Relaxed structures from a DFT study of Br on O's site in Al2O3 (R-3c)

They can include metastable forms and reference structures, such as a clean host or a free molecule. Learned potentials proposed many of the starting structures, and made any amorphous part.

A periodic cell (Al32BrO47, charge +1), relaxed in r2SCAN:
80
Lattice="-4.7595 -8.2436 0 -9.5189 0 0 -4.7595 -2.7479 -8.6638" pbc="T T T"
Al -7.172 -4.118 -8.456
Al -14.243 -8.208 -8.444
Al -9.529 -8.219 -8.435
Al -11.899 -4.103 -8.42
O -15.906 -8.212 -7.667
O -13.36 -9.59 -7.588
O -8.587 -9.576 -7.631
O -11.171 -8.349 -7.583
O -13.54 -6.731 -7.57
O -8.799 -6.732 -7.591
O -10.99 -5.47 -7.557
O -6.214 -5.442 -7.588
O -13.573 -4.204 -7.6
O -8.799 -4.227 -7.587
O -11.12 -2.566 -7.639
O -6.484 -2.622 -7.623
Al -4.892 -2.702 -6.888
Al -7.146 -6.753 -6.755
Al -9.49 -2.744 -6.753
Al -11.895 -6.868 -6.734
Al -16.453 -9.324 -6.441
Al -11.93 -9.599 -6.257
Al -9.517 -5.509 -6.268
Al -14.263 -5.479 -6.239
O -14.945 -9.689 -5.461
O -7.851 -8.087 -5.46
O -10.272 -9.738 -5.435
O -12.629 -8.143 -5.405
O -15.196 -6.858 -5.422
O -10.437 -6.884 -5.411
O -12.609 -5.657 -5.373
O -7.869 -5.601 -5.427
O -10.186 -4.055 -5.372
O -5.513 -4.007 -5.397
Br -12.652 -2.75 -5.415
O -8.057 -2.749 -5.417
Al -9.503 -8.263 -4.593
Al -14.276 -8.233 -4.566
Al -7.171 -4.142 -4.575
Al -11.693 -4.418 -4.392
Al -11.906 -6.989 -4.078
Al -7.135 -6.874 -4.099
Al -9.49 -2.754 -4.08
Al -4.891 -2.796 -3.945
O -6.23 -8.272 -3.275
O -8.78 -7.009 -3.263
O -10.973 -8.3 -3.244
O -13.557 -7.008 -3.241
O -11.148 -5.528 -3.165
O -6.413 -5.392 -3.25
O -8.601 -4.152 -3.245
O -3.827 -4.165 -3.201
O -11.119 -2.931 -3.193
O -6.483 -2.874 -3.21
O -8.8 -1.269 -3.247
O -4.055 -1.292 -3.232
Al -9.484 -5.534 -2.388
Al -4.769 -5.522 -2.398
Al -7.173 -1.38 -2.376
Al -2.38 -1.396 -2.412
Al -14.302 -8.253 -1.934
Al -9.525 -8.259 -1.927
Al -7.154 -4.124 -1.911
Al -11.903 -4.119 -1.844
O -12.641 -8.361 -1.096
O -7.879 -8.361 -1.1
O -10.229 -6.765 -1.086
O -5.502 -6.767 -1.09
O -12.833 -5.497 -1.084
O -8.057 -5.497 -1.085
O -10.228 -4.23 -1.082
O -5.501 -4.229 -1.078
O -7.88 -2.635 -1.069
O -3.123 -2.634 -1.072
O -10.456 -1.37 -1.091
O -5.697 -1.38 -1.079
Al -11.903 -6.875 -0.324
Al -7.155 -6.869 -0.258
Al -9.525 -2.733 -0.241
Al -4.783 -2.74 -0.234

A periodic cell (Al32BrO47, charge -1), relaxed in r2SCAN:
80
Lattice="-4.7595 -8.2436 0 -9.5189 0 0 -4.7595 -2.7479 -8.6638" pbc="T T T"
Al -9.541 -8.16 -8.479
Al -11.84 -4.134 -8.47
Al -7.178 -4.142 -8.465
Al -14.238 -8.229 -8.429
Al -4.759 -2.72 -7.836
O -13.366 -9.597 -7.574
O -8.496 -9.419 -7.641
O -11.157 -8.354 -7.562
O -15.876 -8.215 -7.635
O -13.547 -6.783 -7.568
O -8.792 -6.718 -7.587
O -10.983 -5.494 -7.557
O -6.219 -5.46 -7.573
O -13.498 -4.375 -7.608
O -8.805 -4.23 -7.578
O -11.103 -2.573 -7.645
O -6.541 -2.653 -7.523
Al -11.92 -6.89 -6.713
Al -7.149 -6.765 -6.729
Al -9.49 -2.74 -6.734
Al -16.469 -9.327 -6.396
Al -9.538 -5.507 -6.264
Al -11.857 -9.648 -6.203
Al -14.295 -5.448 -6.202
Br -12.826 -2.795 -5.599
O -14.975 -9.691 -5.424
O -12.64 -8.159 -5.383
O -7.857 -8.076 -5.428
O -15.204 -6.868 -5.394
O -10.442 -6.873 -5.407
O -12.621 -5.673 -5.367
O -7.904 -5.61 -5.418
O -10.222 -4.046 -5.393
O -8.093 -2.759 -5.389
O -10.344 -9.678 -5.27
O -5.57 -4.114 -5.272
Al -9.519 -8.255 -4.569
Al -7.201 -4.157 -4.559
Al -14.28 -8.238 -4.462
Al -11.762 -4.353 -4.424
Al -11.918 -6.968 -4.068
Al -7.134 -6.881 -4.074
Al -4.957 -2.767 -4.054
Al -9.516 -2.743 -4.078
O -11.178 -2.939 -3.272
O -10.949 -8.253 -3.226
O -6.249 -8.264 -3.246
O -13.556 -6.993 -3.219
O -8.781 -6.996 -3.245
O -11.158 -5.49 -3.195
O -6.472 -5.38 -3.237
O -8.639 -4.145 -3.239
O -3.847 -4.14 -3.228
O -6.502 -2.872 -3.199
O -8.807 -1.279 -3.228
O -4.041 -1.295 -3.24
Al -4.788 -5.5 -2.451
Al -9.504 -5.523 -2.384
Al -7.166 -1.365 -2.42
Al -2.387 -1.409 -2.447
Al -9.514 -8.264 -1.925
Al -11.922 -4.104 -1.882
Al -7.15 -4.121 -1.912
Al -14.308 -8.246 -1.595
O -12.41 -8.339 -1.181
O -5.628 -6.547 -1.179
O -10.552 -1.6 -1.197
O -7.867 -8.359 -1.082
O -10.199 -6.751 -1.081
O -12.829 -5.478 -1.115
O -8.076 -5.472 -1.068
O -10.255 -4.261 -1.091
O -5.503 -4.164 -1.078
O -3.162 -2.659 -1.074
O -7.874 -2.638 -1.084
O -5.642 -1.401 -1.081
Al -11.865 -6.834 -0.326
Al -7.171 -6.851 -0.228
Al -9.521 -2.794 -0.248
Al -4.768 -2.735 -0.228

A periodic cell (Al32BrO47, atomic moments summing to 0.5 μB), relaxed in r2SCAN:
80
Lattice="-4.7595 -8.2436 0 -9.5189 0 0 -4.7595 -2.7479 -8.6638" pbc="T T T"
Al -9.537 -8.159 -8.467
Al -11.841 -4.137 -8.456
Al -7.186 -4.139 -8.454
Al -14.24 -8.223 -8.43
O -8.512 -9.444 -7.661
Al -4.749 -2.71 -7.715
O -13.362 -9.596 -7.575
O -11.158 -8.357 -7.571
O -15.883 -8.216 -7.642
O -13.548 -6.77 -7.566
O -8.792 -6.718 -7.589
O -10.983 -5.495 -7.558
O -6.217 -5.455 -7.577
O -13.509 -4.343 -7.634
O -8.807 -4.229 -7.58
O -11.108 -2.571 -7.649
O -6.518 -2.645 -7.567
Al -11.916 -6.889 -6.716
Al -7.149 -6.764 -6.734
Al -9.49 -2.741 -6.738
Al -16.461 -9.328 -6.402
Al -9.536 -5.508 -6.258
Al -11.866 -9.643 -6.209
Al -14.296 -5.454 -6.205
Br -12.806 -2.784 -5.592
O -14.971 -9.694 -5.431
O -12.638 -8.156 -5.389
O -7.855 -8.086 -5.434
O -15.207 -6.872 -5.4
O -10.445 -6.877 -5.403
O -12.624 -5.668 -5.369
O -7.897 -5.613 -5.416
O -10.221 -4.042 -5.388
O -8.084 -2.758 -5.395
O -10.339 -9.682 -5.291
O -5.566 -4.11 -5.282
Al -9.517 -8.258 -4.573
Al -7.197 -4.159 -4.56
Al -14.277 -8.236 -4.52
Al -11.758 -4.355 -4.42
Al -11.914 -6.966 -4.071
Al -7.139 -6.882 -4.078
Al -9.512 -2.745 -4.08
Al -4.956 -2.769 -4.046
O -10.976 -8.258 -3.208
O -6.23 -8.263 -3.236
O -13.564 -7.007 -3.216
O -8.786 -7.002 -3.249
O -11.16 -5.488 -3.191
O -6.457 -5.401 -3.216
O -8.632 -4.147 -3.242
O -3.841 -4.139 -3.222
O -11.164 -2.918 -3.246
O -6.501 -2.877 -3.196
O -8.816 -1.266 -3.22
O -4.05 -1.293 -3.237
Al -9.504 -5.525 -2.391
Al -4.78 -5.499 -2.431
Al -7.169 -1.376 -2.4
Al -2.397 -1.402 -2.43
Al -9.522 -8.26 -1.931
Al -11.918 -4.108 -1.882
Al -7.155 -4.126 -1.916
Al -14.308 -8.247 -1.793
O -12.53 -8.351 -1.123
O -7.879 -8.36 -1.087
O -10.213 -6.753 -1.086
O -5.567 -6.659 -1.123
O -12.83 -5.478 -1.114
O -8.073 -5.481 -1.072
O -10.25 -4.245 -1.094
O -5.501 -4.196 -1.08
O -7.874 -2.645 -1.085
O -3.139 -2.644 -1.074
O -10.504 -1.482 -1.131
O -5.667 -1.393 -1.08
Al -11.869 -6.834 -0.328
Al -7.182 -6.856 -0.235
Al -9.517 -2.79 -0.247
Al -4.769 -2.737 -0.233

A periodic cell (Al32BrO47, charge +3), relaxed in r2SCAN:
80
Lattice="-4.7595 -8.2436 0 -9.5189 0 0 -4.7595 -2.7479 -8.6638" pbc="T T T"
Al -7.177 -4.114 -8.465
Al -14.241 -8.204 -8.434
Al -9.554 -8.209 -8.434
Al -11.906 -4.128 -8.427
O -15.916 -8.194 -7.683
O -13.379 -9.594 -7.585
O -8.599 -9.576 -7.613
O -11.188 -8.346 -7.584
O -13.547 -6.707 -7.571
O -8.799 -6.728 -7.603
O -10.989 -5.468 -7.561
O -6.194 -5.418 -7.591
O -8.8 -4.229 -7.596
O -11.151 -2.602 -7.556
O -6.513 -2.616 -7.638
O -13.52 -4.135 -7.483
Al -4.947 -2.662 -6.878
Al -7.152 -6.72 -6.766
Al -11.896 -6.862 -6.738
Al -9.454 -2.759 -6.726
Al -16.395 -9.236 -6.397
Al -11.949 -9.586 -6.264
Al -9.521 -5.518 -6.282
Al -14.266 -5.481 -6.222
O -7.86 -8.075 -5.459
Br -12.561 -2.743 -5.458
O -10.272 -9.75 -5.447
O -14.923 -9.679 -5.449
O -12.628 -8.132 -5.397
O -15.204 -6.861 -5.425
O -10.442 -6.88 -5.41
O -12.609 -5.643 -5.36
O -7.882 -5.604 -5.431
O -10.177 -4.053 -5.373
O -5.518 -3.996 -5.393
O -8.052 -2.748 -5.41
Al -9.507 -8.263 -4.618
Al -7.194 -4.158 -4.573
Al -14.27 -8.217 -4.546
Al -11.651 -4.455 -4.388
Al -11.901 -7.005 -4.066
Al -7.137 -6.879 -4.089
Al -9.465 -2.739 -4.074
Al -4.961 -2.855 -3.977
O -3.962 -1.408 -3.424
O -6.227 -8.273 -3.273
O -6.425 -5.392 -3.252
O -10.936 -8.328 -3.238
O -13.55 -7.01 -3.23
O -8.791 -7.047 -3.246
O -8.611 -4.152 -3.242
O -3.84 -4.153 -3.235
O -11.125 -2.934 -3.233
O -6.511 -2.876 -3.194
O -8.796 -1.262 -3.23
O -11.151 -5.549 -3.142
Al -9.483 -5.528 -2.386
Al -4.787 -5.532 -2.405
Al -7.176 -1.381 -2.372
Al -2.361 -1.395 -2.413
Al -14.297 -8.248 -1.921
Al -9.558 -8.202 -1.884
Al -7.165 -4.125 -1.905
Al -11.923 -4.128 -1.844
O -12.631 -8.358 -1.065
O -7.9 -8.376 -1.134
O -5.51 -6.765 -1.087
O -12.859 -5.488 -1.09
O -8.076 -5.499 -1.085
O -10.245 -4.231 -1.103
O -5.508 -4.22 -1.088
O -3.122 -2.631 -1.097
O -10.449 -1.369 -1.081
O -5.676 -1.37 -1.091
O -10.262 -6.764 -1.035
O -7.895 -2.622 -1.043
Al -7.165 -6.872 -0.273
Al -11.945 -6.843 -0.309
Al -9.555 -2.763 -0.263
Al -4.775 -2.742 -0.242

A periodic cell (Al32BrO47, charge +2, atomic moments summing to 0.9 μB), relaxed in r2SCAN:
80
Lattice="-4.7595 -8.2436 0 -9.5189 0 0 -4.7595 -2.7479 -8.6638" pbc="T T T"
Al -7.175 -4.118 -8.462
Al -14.24 -8.204 -8.437
Al -9.539 -8.216 -8.433
Al -11.911 -4.128 -8.434
O -15.91 -8.203 -7.676
O -13.369 -9.595 -7.586
O -8.586 -9.576 -7.619
O -11.178 -8.349 -7.582
O -13.541 -6.721 -7.569
O -8.8 -6.73 -7.595
O -10.99 -5.47 -7.561
O -6.208 -5.432 -7.588
O -13.559 -4.18 -7.566
O -8.8 -4.228 -7.589
O -11.136 -2.594 -7.597
O -6.5 -2.62 -7.63
Al -4.918 -2.688 -6.891
Al -7.15 -6.734 -6.76
Al -11.894 -6.866 -6.733
Al -9.463 -2.753 -6.73
Al -16.427 -9.264 -6.413
Al -11.933 -9.593 -6.26
Al -9.519 -5.513 -6.272
Al -14.263 -5.481 -6.233
O -14.934 -9.682 -5.46
O -7.856 -8.078 -5.453
Br -12.583 -2.754 -5.47
O -10.257 -9.749 -5.443
O -12.625 -8.14 -5.4
O -15.199 -6.859 -5.423
O -10.437 -6.883 -5.409
O -12.608 -5.647 -5.369
O -7.874 -5.6 -5.428
O -10.181 -4.054 -5.368
O -5.508 -3.999 -5.393
O -8.052 -2.747 -5.411
Al -9.505 -8.262 -4.604
Al -14.271 -8.225 -4.557
Al -7.18 -4.15 -4.573
Al -11.671 -4.44 -4.379
Al -11.902 -6.997 -4.073
Al -7.135 -6.874 -4.093
Al -9.477 -2.749 -4.071
Al -4.927 -2.822 -3.964
O -6.228 -8.271 -3.274
O -8.785 -7.027 -3.251
O -6.416 -5.39 -3.252
O -4.016 -1.346 -3.314
O -10.956 -8.313 -3.243
O -13.553 -7.007 -3.237
O -8.604 -4.154 -3.242
O -3.829 -4.151 -3.228
O -11.122 -2.931 -3.213
O -6.496 -2.875 -3.204
O -8.798 -1.265 -3.24
O -11.148 -5.543 -3.147
Al -9.482 -5.533 -2.385
Al -4.774 -5.523 -2.405
Al -7.175 -1.38 -2.378
Al -2.368 -1.397 -2.413
Al -14.299 -8.25 -1.929
Al -9.535 -8.242 -1.919
Al -7.159 -4.126 -1.908
Al -11.906 -4.119 -1.843
O -12.635 -8.36 -1.084
O -7.888 -8.369 -1.117
O -10.246 -6.775 -1.056
O -5.504 -6.765 -1.09
O -12.846 -5.487 -1.09
O -8.066 -5.501 -1.084
O -10.234 -4.232 -1.087
O -5.504 -4.226 -1.085
O -7.886 -2.632 -1.06
O -3.123 -2.633 -1.083
O -10.452 -1.369 -1.087
O -5.685 -1.375 -1.083
Al -11.93 -6.857 -0.322
Al -7.158 -6.872 -0.267
Al -9.538 -2.743 -0.246
Al -4.779 -2.743 -0.238

A periodic cell (Al32BrO47, charge +3), relaxed in r2SCAN:
80
Lattice="-4.7595 -8.2436 0 -9.5189 0 0 -4.7595 -2.7479 -8.6638" pbc="T T T"
Al -9.614 -8.209 -8.478
Al -11.963 -4.213 -8.472
Al -7.199 -4.11 -8.497
Al -14.282 -8.22 -8.434
O -8.765 -9.629 -7.792
O -6.54 -2.624 -7.653
O -13.414 -9.61 -7.569
O -11.224 -8.35 -7.596
O -15.972 -8.266 -7.6
O -13.571 -6.745 -7.562
O -8.87 -6.724 -7.629
O -11.012 -5.486 -7.569
O -6.233 -5.438 -7.602
O -13.586 -4.218 -7.598
O -8.817 -4.233 -7.598
O -11.244 -2.753 -7.415
Al -4.937 -2.703 -6.954
Al -7.277 -6.663 -6.858
Al -11.907 -6.871 -6.733
Al -9.387 -2.785 -6.667
Al -11.909 -9.586 -6.271
Al -14.255 -5.505 -6.266
Al -9.557 -5.502 -6.262
Al -15.988 -8.701 -5.912
Br -12.328 -2.553 -5.876
O -10.21 -9.776 -5.476
O -15.187 -7.014 -5.451
O -7.854 -5.563 -5.455
O -12.562 -8.127 -5.371
O -7.931 -7.957 -5.425
O -10.43 -6.871 -5.399
O -12.607 -5.612 -5.393
O -10.164 -4.035 -5.355
O -5.427 -3.988 -5.43
O -7.985 -2.755 -5.402
O -14.737 -9.702 -5.345
Al -9.519 -8.276 -4.594
Al -7.131 -4.135 -4.588
Al -14.09 -8.219 -4.402
Al -11.732 -4.328 -4.411
Al -11.828 -6.927 -4.067
Al -7.187 -6.828 -4.044
Al -9.438 -2.754 -4.018
Al -4.909 -2.807 -4.018
O -3.92 -1.39 -3.485
O -6.217 -8.266 -3.325
O -6.388 -5.373 -3.303
O -3.806 -4.111 -3.316
O -11.124 -2.898 -3.251
O -10.92 -8.304 -3.236
O -13.492 -6.978 -3.211
O -8.812 -7.003 -3.202
O -11.146 -5.466 -3.175
O -8.58 -4.152 -3.233
O -6.464 -2.863 -3.218
O -8.759 -1.257 -3.171
Al -2.375 -1.383 -2.451
Al -9.507 -5.493 -2.376
Al -4.759 -5.489 -2.429
Al -7.132 -1.372 -2.37
Al -14.278 -8.236 -1.85
Al -9.583 -8.169 -1.858
Al -11.91 -4.103 -1.876
Al -7.168 -4.13 -1.922
O -5.568 -6.741 -1.164
O -7.917 -8.369 -1.147
O -8.1 -5.5 -1.087
O -12.87 -5.44 -1.11
O -10.263 -4.231 -1.073
O -5.522 -4.213 -1.12
O -7.897 -2.652 -1.077
O -3.14 -2.624 -1.111
O -10.471 -1.363 -1.095
O -5.69 -1.356 -1.066
O -12.609 -8.362 -1.048
O -10.324 -6.766 -0.977
Al -7.19 -6.87 -0.285
Al -9.557 -2.747 -0.256
Al -4.795 -2.742 -0.258
Al -12.034 -6.796 -0.222

A periodic cell (Al76BrO113, charge +1), relaxed in r2SCAN:
190
Lattice="7.1392 9.6176 4.3319 11.8987 -1.3739 -4.3319 -4.7595 10.9915 -4.3319" pbc="T T T"
O 7.846 8.156 -7.601
O 5.414 9.73 -7.621
O 8.077 11.037 -7.641
Al 7.01 9.666 -6.894
Al 9.741 11.295 -6.442
Al 4.717 11.002 -6.255
Al 7.135 6.875 -6.238
O 11.243 10.929 -5.459
O 8.808 12.524 -5.457
O 8.786 4.207 -5.406
O 6.215 5.496 -5.412
O 10.981 5.487 -5.405
O 4.017 6.746 -5.421
O 8.806 6.709 -5.37
O 11.243 8.31 -5.369
O 1.645 8.354 -5.417
O 6.383 8.357 -5.391
O 3.827 9.614 -5.415
Br 8.778 9.615 -5.415
O 1.646 10.883 -5.411
O 6.383 10.871 -5.438
O 4.022 12.478 -5.41
O 6.218 13.723 -5.414
O 10.985 13.752 -5.427
O 8.788 15.022 -5.422
Al 7.121 4.11 -4.574
Al 11.918 4.122 -4.576
Al -0.003 8.247 -4.578
Al 4.716 8.219 -4.578
Al 2.379 12.365 -4.569
Al 7.138 12.351 -4.588
Al 11.93 12.392 -4.563
Al 9.516 16.487 -4.566
Al 9.741 7.941 -4.387
Al 11.889 1.4 -4.118
Al 9.501 5.374 -4.074
Al 4.757 5.493 -4.094
Al -2.371 9.64 -4.103
Al 2.375 9.619 -4.094
Al 11.938 9.619 -4.076
Al 4.764 13.734 -4.083
Al 9.524 13.738 -4.098
Al 11.869 17.84 -4.116
Al 7.008 9.565 -3.937
O 10.243 1.251 -3.255
O 12.631 2.875 -3.264
O 5.683 4.12 -3.261
O 3.106 5.387 -3.262
O 3.286 8.236 -3.255
O -1.592 11.18 -3.309
O 10.437 12.341 -3.269
O 0.929 12.388 -3.263
O 5.677 12.35 -3.25
O 7.87 13.61 -3.263
O -1.619 13.776 -3.347
O 10.248 15.219 -3.256
O 8.043 0.005 -3.247
O 7.868 2.85 -3.248
O 10.45 4.078 -3.239
O 7.864 5.36 -3.235
O 12.638 5.377 -3.245
O 10.278 6.833 -3.151
O 0.724 6.982 -3.249
O 5.483 6.981 -3.246
O 8.076 8.197 -3.189
O 12.829 8.23 -3.233
O -1.463 8.27 -3.229
O 10.306 9.431 -3.188
O 0.732 9.506 -3.249
O 5.413 9.502 -3.209
O 3.097 11.107 -3.246
O 7.845 11.077 -3.229
O 12.633 11.109 -3.249
O 3.115 13.631 -3.245
O 12.629 13.632 -3.25
O 5.49 15.215 -3.24
O 15.012 15.242 -3.231
O 8.061 16.478 -3.241
O 12.817 16.498 -3.245
O 10.238 17.744 -3.25
Al 9.514 2.725 -2.397
Al 4.758 2.754 -2.432
Al 14.27 2.87 -2.425
Al 7.129 6.84 -2.381
Al 11.942 6.839 -2.357
Al -2.373 6.869 -2.4
Al 2.381 6.864 -2.415
Al 0.041 10.997 -2.42
Al 4.728 11.011 -2.38
Al 9.526 10.971 -2.395
Al 14.28 10.997 -2.403
Al 2.39 15.119 -2.401
Al 7.139 15.101 -2.408
Al 11.897 15.115 -2.409
Al 9.51 19.231 -2.407
Al 4.762 0.005 -1.93
Al 2.39 4.135 -1.946
Al 7.148 4.114 -1.925
Al 11.883 4.112 -1.918
Al 0.027 8.225 -1.937
Al 4.743 8.241 -1.91
Al 14.277 8.249 -1.925
Al 2.38 12.384 -1.923
Al 7.134 12.361 -1.924
Al 11.894 12.361 -1.924
Al 16.658 12.359 -1.931
Al 0.022 16.499 -1.93
Al 4.762 16.491 -1.913
Al 9.508 16.482 -1.928
Al 9.509 8.233 -1.83
O 4.035 1.509 -1.113
O 6.227 2.749 -1.092
O 1.457 2.766 -1.121
O -0.728 4.017 -1.089
O 4.052 4.036 -1.117
O 8.797 4.002 -1.079
O 1.659 5.611 -1.091
O 6.416 5.603 -1.081
O 15.927 5.606 -1.085
O 3.838 6.873 -1.088
O 13.363 6.869 -1.072
O 1.663 8.128 -1.085
O 6.404 8.132 -1.079
O 11.173 8.11 -1.053
O 15.918 8.132 -1.096
O 4.021 9.733 -1.071
O 8.783 9.729 -1.068
O 13.544 9.729 -1.084
O 1.469 10.997 -1.082
O 6.207 10.99 -1.081
O 10.973 10.984 -1.085
O 15.729 10.992 -1.088
O 8.789 12.248 -1.092
O 4.026 12.262 -1.079
O 13.542 12.251 -1.085
O 6.408 13.848 -1.087
O 11.166 13.846 -1.094
O 1.667 13.868 -1.081
O 3.843 15.123 -1.071
O 8.592 15.107 -1.091
O 1.658 16.385 -1.075
O 6.409 16.377 -1.075
O 4.033 17.981 -1.074
O 6.216 19.244 -1.081
O 11.186 5.584 -1.05
O 8.598 6.851 -1.045
Al 2.372 1.386 -0.336
Al 16.638 9.623 -0.26
Al 9.514 13.737 -0.254
Al 4.765 5.511 -0.249
Al 9.526 5.478 -0.22
Al 2.384 9.617 -0.236
Al 7.125 9.618 -0.231
Al 11.9 9.614 -0.236
Al 4.76 13.745 -0.239
Al 2.379 17.87 -0.239
Al 4.804 2.785 0.192
Al 2.383 6.888 0.228
Al 4.752 10.995 0.249
Al 9.515 10.995 0.243
Al 14.269 10.99 0.24
Al 2.392 15.127 0.249
Al 7.137 15.114 0.235
Al 7.146 6.866 0.256
Al 11.898 6.862 0.268
O 5.504 4.251 1.076
O 3.32 5.54 1.072
O 8.067 5.494 1.097
O 5.497 6.768 1.084
O 10.249 6.753 1.098
O 3.109 8.36 1.079
O 7.866 8.357 1.086
O 12.624 8.354 1.091
O 5.676 9.622 1.083
O 10.437 9.618 1.083
O 3.103 10.887 1.085
O 7.863 10.883 1.08
O 12.623 10.88 1.076
O 5.486 12.481 1.081
O 10.246 12.482 1.069
O 3.302 13.746 1.086
O 8.059 13.745 1.069
O 5.49 15.007 1.086
Al 4.755 8.249 1.917
Al 9.517 8.241 1.923
Al 7.14 12.373 1.909
Al 7.127 9.62 2.397
O 6.21 8.249 3.249
O 8.784 9.509 3.234
O 6.402 11.106 3.242

A periodic cell (Al76BrO113, charge -1), relaxed in r2SCAN:
190
Lattice="7.1392 9.6176 4.3319 11.8987 -1.3739 -4.3319 -4.7595 10.9915 -4.3319" pbc="T T T"
Al 7.159 9.65 -7.901
O 8.168 11.195 -7.665
O 7.915 7.991 -7.634
O 5.385 9.696 -7.545
Al 9.704 11.279 -6.434
Al 7.09 6.921 -6.213
Al 4.817 10.942 -6.215
Br 8.58 9.56 -5.604
O 11.213 10.92 -5.457
O 8.78 4.208 -5.409
O 6.199 5.474 -5.412
O 10.97 5.511 -5.413
O 3.995 6.72 -5.407
O 8.787 6.7 -5.379
O 1.659 8.338 -5.42
O 11.207 8.328 -5.388
O 3.81 9.599 -5.395
O 1.65 10.879 -5.418
O 4.027 12.47 -5.415
O 8.807 12.537 -5.444
O 6.217 13.737 -5.403
O 10.98 13.751 -5.424
O 8.769 15.02 -5.426
O 6.326 8.24 -5.241
O 6.301 10.934 -5.239
Al 7.12 4.108 -4.582
Al 11.912 4.171 -4.581
Al 0.03 8.218 -4.584
Al 2.393 12.358 -4.582
Al 7.132 12.355 -4.558
Al 11.912 12.382 -4.572
Al 9.491 16.477 -4.57
Al 4.692 8.191 -4.549
Al 9.655 8.021 -4.413
Al 11.877 1.475 -4.172
Al -2.302 9.606 -4.176
Al 9.493 5.409 -4.087
Al 4.755 5.481 -4.087
Al 2.379 9.619 -4.097
Al 11.906 9.62 -4.096
Al 4.76 13.726 -4.083
Al 9.515 13.735 -4.102
Al 11.858 17.804 -4.124
Al 6.929 9.595 -4.03
O 8.048 0.01 -3.252
O 7.868 2.853 -3.251
O 12.63 2.913 -3.273
O 5.682 4.108 -3.263
O 3.097 5.381 -3.262
O 12.63 5.4 -3.256
O 0.728 6.974 -3.255
O -1.443 8.249 -3.25
O 12.623 11.099 -3.258
O -1.578 11.166 -3.335
O 10.428 12.343 -3.271
O 0.934 12.378 -3.267
O 7.867 13.615 -3.258
O 12.613 13.613 -3.254
O -1.576 13.775 -3.33
O 8.05 16.474 -3.252
O 10.226 17.728 -3.253
O 10.264 1.254 -3.245
O 10.435 4.101 -3.233
O 7.855 5.368 -3.242
O 5.437 6.94 -3.181
O 10.262 6.877 -3.188
O 3.266 8.23 -3.247
O 8.066 8.218 -3.192
O 12.816 8.241 -3.244
O 0.739 9.501 -3.246
O 5.39 9.49 -3.157
O 10.268 9.458 -3.228
O 3.096 11.103 -3.242
O 7.843 11.078 -3.22
O 5.659 12.393 -3.178
O 3.108 13.627 -3.249
O 5.489 15.219 -3.25
O 10.235 15.206 -3.249
O 14.995 15.178 -3.247
O 12.803 16.469 -3.233
Al 4.765 2.747 -2.436
Al 9.515 2.711 -2.393
Al 14.266 2.856 -2.426
Al -2.402 6.876 -2.412
Al 2.376 6.866 -2.409
Al 7.115 6.857 -2.39
Al 11.917 6.859 -2.378
Al 0.022 10.993 -2.428
Al 4.729 11.008 -2.361
Al 9.5 10.967 -2.407
Al 14.269 10.995 -2.4
Al 2.385 15.108 -2.405
Al 7.136 15.093 -2.41
Al 11.891 15.101 -2.4
Al 9.535 19.235 -2.41
Al 2.391 4.145 -1.958
Al 4.77 -0.011 -1.944
Al 7.153 4.119 -1.934
Al 11.873 4.116 -1.927
Al 0.008 8.237 -1.94
Al 4.748 8.244 -1.886
Al 9.482 8.24 -1.853
Al 14.283 8.243 -1.924
Al 7.122 12.342 -1.911
Al 2.373 12.37 -1.933
Al 11.882 12.354 -1.934
Al 16.661 12.363 -1.934
Al 0.01 16.497 -1.932
Al 4.766 16.478 -1.932
Al 9.509 16.474 -1.935
O 1.465 2.794 -1.153
O 4.078 1.523 -1.125
O 6.243 2.753 -1.095
O 4.054 4.038 -1.127
O 8.795 4.002 -1.081
O -0.72 4.117 -1.106
O 1.658 5.625 -1.098
O 6.421 5.593 -1.083
O 11.177 5.593 -1.071
O 15.855 5.569 -1.095
O 8.595 6.845 -1.06
O 3.821 6.876 -1.077
O 13.348 6.871 -1.08
O 1.646 8.135 -1.084
O 6.402 8.127 -1.052
O 11.165 8.116 -1.082
O 15.92 8.12 -1.084
O 4.004 9.729 -1.051
O 8.78 9.729 -1.056
O 13.54 9.724 -1.093
O 1.453 10.993 -1.086
O 10.97 10.983 -1.104
O 15.7 11.012 -1.084
O 13.526 12.249 -1.089
O 4.003 12.251 -1.073
O 8.786 12.25 -1.094
O 1.655 13.841 -1.083
O 11.158 13.832 -1.093
O 6.41 13.852 -1.086
O 3.841 15.103 -1.093
O 8.589 15.107 -1.098
O 1.65 16.328 -1.085
O 6.414 16.364 -1.088
O 4.056 17.957 -1.112
O 6.296 19.181 -1.111
O 6.202 10.983 -1.048
Al 2.414 1.418 -0.363
Al 4.765 5.507 -0.257
Al 11.9 9.615 -0.258
Al 4.752 13.738 -0.251
Al 9.507 13.734 -0.262
Al 2.393 17.795 -0.255
Al 9.521 5.479 -0.236
Al 2.368 9.621 -0.232
Al 16.622 9.639 -0.246
Al 7.127 9.613 -0.137
Al 4.823 2.783 0.191
Al 2.382 6.889 0.228
Al 11.902 6.866 0.249
Al 9.513 10.986 0.239
Al 14.274 10.99 0.241
Al 2.378 15.092 0.245
Al 7.123 15.113 0.229
Al 7.141 6.866 0.254
Al 4.755 10.988 0.267
O 5.468 6.735 1.046
O 10.484 9.604 1.028
O 5.472 12.521 1.036
O 8.059 13.756 1.049
O 5.506 4.243 1.071
O 3.305 5.527 1.062
O 8.065 5.484 1.087
O 10.259 6.743 1.069
O 7.87 8.335 1.089
O 12.647 8.348 1.07
O 3.099 8.359 1.083
O 5.666 9.622 1.116
O 3.097 10.885 1.094
O 7.876 10.892 1.087
O 12.634 10.88 1.066
O 10.254 12.478 1.058
O 3.289 13.733 1.082
O 5.475 15.02 1.071
Al 4.759 8.227 1.902
Al 9.53 8.238 1.865
Al 7.133 12.383 1.864
Al 7.125 9.627 2.674
O 9.057 9.513 3.112
O 6.263 11.35 3.131
O 6.107 8.008 3.163
